Relaxed structures: Lu2Ti2O7

A uniaxial stress strained Lu2Ti2O7 along [001]. Positive strain is tensile. Indices refer to the conventional cell of the ordered crystal (C2/m). The atoms and the rest of the lattice relaxed, so that the only stress is the imposed one.

Lu2Ti2O7 (C2/m), relaxed in optB88-vdW (VASP):
{"group": "C2/m", "cell": {"a": 6.654, "b": 9.258, "c": 5.241, "beta": 100.92}, "sites": [["Lu", "4g", 0, 0.3112, 0], ["O", "2c", 0, 0, 0.5], ["O", "4i", 0.0732, 0.5, 0.2741], ["O", "8j", 0.2324, 0.1666, 0.2067], ["Ti", "4i", 0.249, 0, 0.4007]]}

Lu2Ti2O7 (C2/m), relaxed in r2SCAN+SOC (our DFT code):
{"group": "C2/m", "cell": {"a": 6.6, "b": 9.216, "c": 5.217, "beta": 100.91}, "sites": [["Lu", "4g", 0, 0.3116, 0], ["O", "2c", 0, 0, 0.5], ["O", "4i", 0.0727, 0.5, 0.2753], ["O", "8j", 0.2314, 0.1659, 0.2053], ["Ti", "4i", 0.2489, 0, 0.3994]]}

Lu2Ti2O7 (C2/m), -3% uniaxial strain along [001], relaxed in HSE06 (our DFT code):
{"group": "C2/m", "cell": {"a": 6.661, "b": 9.369, "c": 5.059, "beta": 101.09}, "sites": [["Lu", "4g", 0, 0.3107, 0], ["O", "2c", 0, 0, 0.5], ["O", "4i", 0.0747, 0.5, 0.274], ["O", "8j", 0.2318, 0.1638, 0.2053], ["Ti", "4i", 0.2457, 0, 0.3985]]}

Lu2Ti2O7 (C2/m), -3% uniaxial strain along [001], relaxed in PBEsol (our DFT code):
{"group": "C2/m", "cell": {"a": 6.615, "b": 9.316, "c": 5.053, "beta": 100.81}, "sites": [["Lu", "4g", 0, 0.3105, 0], ["O", "2c", 0, 0, 0.5], ["O", "4i", 0.0716, 0.5, 0.2717], ["O", "8j", 0.2318, 0.1661, 0.2061], ["Ti", "4i", 0.2486, 0, 0.3987]]}

Lu2Ti2O7 (C2/m), -3% uniaxial strain along [001], relaxed in r2SCAN (our DFT code):
{"group": "C2/m", "cell": {"a": 6.658, "b": 9.335, "c": 5.061, "beta": 100.97}, "sites": [["Lu", "4g", 0, 0.3102, 0], ["O", "2c", 0, 0, 0.5], ["O", "4i", 0.0731, 0.5, 0.272], ["O", "8j", 0.2325, 0.1657, 0.2064], ["Ti", "4i", 0.2473, 0, 0.3994]]}

Lu2Ti2O7 (C2/m), -3% uniaxial strain along [001], relaxed in r2SCAN+SOC (our DFT code):
{"group": "C2/m", "cell": {"a": 6.653, "b": 9.331, "c": 5.061, "beta": 100.97}, "sites": [["Lu", "4g", 0, 0.3102, 0], ["O", "2c", 0, 0, 0.5], ["O", "4i", 0.0729, 0.5, 0.272], ["O", "8j", 0.2324, 0.1658, 0.2064], ["Ti", "4i", 0.2474, 0, 0.3993]]}

Lu2Ti2O7 (C2/m), -1.5% uniaxial strain along [001], relaxed in HSE06 (our DFT code):
{"group": "C2/m", "cell": {"a": 6.632, "b": 9.311, "c": 5.138, "beta": 101.04}, "sites": [["Lu", "4g", 0, 0.3113, 0], ["O", "2c", 0, 0, 0.5], ["O", "4i", 0.0743, 0.5, 0.2757], ["O", "8j", 0.2313, 0.1639, 0.205], ["Ti", "4i", 0.2466, 0, 0.3986]]}

Lu2Ti2O7 (C2/m), -1.5% uniaxial strain along [001], relaxed in PBEsol (our DFT code):
{"group": "C2/m", "cell": {"a": 6.589, "b": 9.257, "c": 5.131, "beta": 100.78}, "sites": [["Lu", "4g", 0, 0.3112, 0], ["O", "2c", 0, 0, 0.5], ["O", "4i", 0.0715, 0.5, 0.2734], ["O", "8j", 0.2314, 0.1661, 0.2056], ["Ti", "4i", 0.2493, 0, 0.3988]]}

Lu2Ti2O7 (C2/m), -1.5% uniaxial strain along [001], relaxed in r2SCAN (our DFT code):
{"group": "C2/m", "cell": {"a": 6.631, "b": 9.275, "c": 5.14, "beta": 100.93}, "sites": [["Lu", "4g", 0, 0.3108, 0], ["O", "2c", 0, 0, 0.5], ["O", "4i", 0.0729, 0.5, 0.2737], ["O", "8j", 0.232, 0.1658, 0.206], ["Ti", "4i", 0.2481, 0, 0.3996]]}

Lu2Ti2O7 (C2/m), -1.5% uniaxial strain along [001], relaxed in r2SCAN+SOC (our DFT code):
{"group": "C2/m", "cell": {"a": 6.627, "b": 9.271, "c": 5.139, "beta": 100.93}, "sites": [["Lu", "4g", 0, 0.3108, 0], ["O", "2c", 0, 0, 0.5], ["O", "4i", 0.0728, 0.5, 0.2736], ["O", "8j", 0.232, 0.1659, 0.2059], ["Ti", "4i", 0.2482, 0, 0.3995]]}

Lu2Ti2O7 (C2/m), +1.5% uniaxial strain along [001], relaxed in HSE06 (our DFT code):
{"group": "C2/m", "cell": {"a": 6.571, "b": 9.21, "c": 5.294, "beta": 100.98}, "sites": [["Lu", "4g", 0, 0.3127, 0], ["O", "2c", 0, 0, 0.5], ["O", "4i", 0.0737, 0.5, 0.2793], ["O", "8j", 0.2299, 0.1639, 0.2037], ["Ti", "4i", 0.2482, 0, 0.3982]]}

Lu2Ti2O7 (C2/m), +1.5% uniaxial strain along [001], relaxed in PBEsol (our DFT code):
{"group": "C2/m", "cell": {"a": 6.534, "b": 9.152, "c": 5.288, "beta": 100.77}, "sites": [["Lu", "4g", 0, 0.3127, 0], ["O", "2c", 0, 0, 0.5], ["O", "4i", 0.0716, 0.5, 0.277], ["O", "8j", 0.2301, 0.1661, 0.204], ["Ti", "4i", 0.2494, 0.5, 0.6017]]}

Lu2Ti2O7 (C2/m), +1.5% uniaxial strain along [001], relaxed in r2SCAN (our DFT code):
{"group": "C2/m", "cell": {"a": 6.575, "b": 9.17, "c": 5.296, "beta": 100.9}, "sites": [["Lu", "4g", 0, 0.3123, 0], ["O", "2c", 0, 0, 0.5], ["O", "4i", 0.0728, 0.5, 0.2772], ["O", "8j", 0.2308, 0.1658, 0.2046], ["Ti", "4i", 0.2495, 0, 0.3992]]}

Lu2Ti2O7 (C2/m), +1.5% uniaxial strain along [001], relaxed in r2SCAN+SOC (our DFT code):
{"group": "C2/m", "cell": {"a": 6.571, "b": 9.166, "c": 5.296, "beta": 100.9}, "sites": [["Lu", "4g", 0, 0.3123, 0], ["O", "2c", 0, 0, 0.5], ["O", "4i", 0.0727, 0.5, 0.2771], ["O", "8j", 0.2307, 0.1659, 0.2045], ["Ti", "4i", 0.2496, 0, 0.3991]]}

Lu2Ti2O7 (C2/m), +3% uniaxial strain along [001], relaxed in HSE06 (our DFT code):
{"group": "C2/m", "cell": {"a": 6.54, "b": 9.165, "c": 5.372, "beta": 100.96}, "sites": [["Lu", "4g", 0, 0.3134, 0], ["O", "2c", 0, 0, 0.5], ["O", "4i", 0.0735, 0.5, 0.2812], ["O", "8j", 0.2291, 0.1638, 0.2029], ["Ti", "4i", 0.249, 0, 0.3976]]}

Lu2Ti2O7 (C2/m), +3% uniaxial strain along [001], relaxed in PBEsol (our DFT code):
{"group": "C2/m", "cell": {"a": 6.505, "b": 9.107, "c": 5.366, "beta": 100.77}, "sites": [["Lu", "4g", 0, 0.3135, 0], ["O", "2c", 0, 0, 0.5], ["O", "4i", 0.0717, 0.5, 0.2789], ["O", "8j", 0.2293, 0.1659, 0.2029], ["Ti", "4i", 0.2488, 0.5, 0.6023]]}

Lu2Ti2O7 (C2/m), +3% uniaxial strain along [001], relaxed in r2SCAN (our DFT code):
{"group": "C2/m", "cell": {"a": 6.545, "b": 9.125, "c": 5.374, "beta": 100.9}, "sites": [["Lu", "4g", 0, 0.313, 0], ["O", "2c", 0, 0, 0.5], ["O", "4i", 0.0728, 0.5, 0.2791], ["O", "8j", 0.23, 0.1657, 0.2036], ["Ti", "4i", 0.2499, 0.5, 0.6014]]}

Lu2Ti2O7 (C2/m), +3% uniaxial strain along [001], relaxed in optB88-vdW (VASP):
{"group": "C2/m", "cell": {"a": 6.595, "b": 9.161, "c": 5.398, "beta": 100.92}, "sites": [["Lu", "4g", 0, 0.3128, 0], ["O", "2c", 0, 0, 0.5], ["O", "4i", 0.0732, 0.5, 0.2777], ["O", "8j", 0.231, 0.1665, 0.2049], ["Ti", "4i", 0.2497, 0.5, 0.6001]]}

Lu2Ti2O7 (C2/m), +3% uniaxial strain along [001], relaxed in r2SCAN+SOC (our DFT code):
{"group": "C2/m", "cell": {"a": 6.541, "b": 9.121, "c": 5.374, "beta": 100.9}, "sites": [["Lu", "4g", 0, 0.3131, 0], ["O", "2c", 0, 0, 0.5], ["O", "4i", 0.0727, 0.5, 0.279], ["O", "8j", 0.2299, 0.1658, 0.2035], ["Ti", "4i", 0.2498, 0.5, 0.6015]]}

Lu2Ti2O7 (C2/m), +3% uniaxial strain along [001], other dimensions held, relaxed in HSE06 (our DFT code):
{"group": "C2/m", "cell": {"a": 6.608, "b": 9.259, "c": 5.372, "beta": 101.32}, "sites": [["Lu", "4g", 0, 0.3138, 0], ["O", "2c", 0, 0, 0.5], ["O", "4i", 0.0751, 0.5, 0.2815], ["O", "8j", 0.2289, 0.1624, 0.201], ["Ti", "4i", 0.2467, 0, 0.3968]]}

Lu2Ti2O7 (C2/m), +3% uniaxial strain along [001], other dimensions held, relaxed in PBEsol (our DFT code):
{"group": "C2/m", "cell": {"a": 6.569, "b": 9.202, "c": 5.366, "beta": 101.08}, "sites": [["Lu", "4g", 0, 0.3139, 0], ["O", "2c", 0, 0, 0.5], ["O", "4i", 0.0726, 0.5, 0.2794], ["O", "8j", 0.2289, 0.1644, 0.2007], ["Ti", "4i", 0.2491, 0, 0.3966]]}

Lu2Ti2O7 (C2/m), +3% uniaxial strain along [001], other dimensions held, relaxed in r2SCAN (our DFT code):
{"group": "C2/m", "cell": {"a": 6.61, "b": 9.22, "c": 5.374, "beta": 101.22}, "sites": [["Lu", "4g", 0, 0.3135, 0], ["O", "2c", 0, 0, 0.5], ["O", "4i", 0.0739, 0.5, 0.2795], ["O", "8j", 0.2296, 0.1641, 0.2014], ["Ti", "4i", 0.248, 0, 0.3976]]}

Lu2Ti2O7 (C2/m), +3% uniaxial strain along [001], other dimensions held, relaxed in r2SCAN+SOC (our DFT code):
{"group": "C2/m", "cell": {"a": 6.607, "b": 9.216, "c": 5.374, "beta": 101.22}, "sites": [["Lu", "4g", 0, 0.3135, 0], ["O", "2c", 0, 0, 0.5], ["O", "4i", 0.0738, 0.5, 0.2795], ["O", "8j", 0.2295, 0.1642, 0.2013], ["Ti", "4i", 0.2481, 0, 0.3975]]}
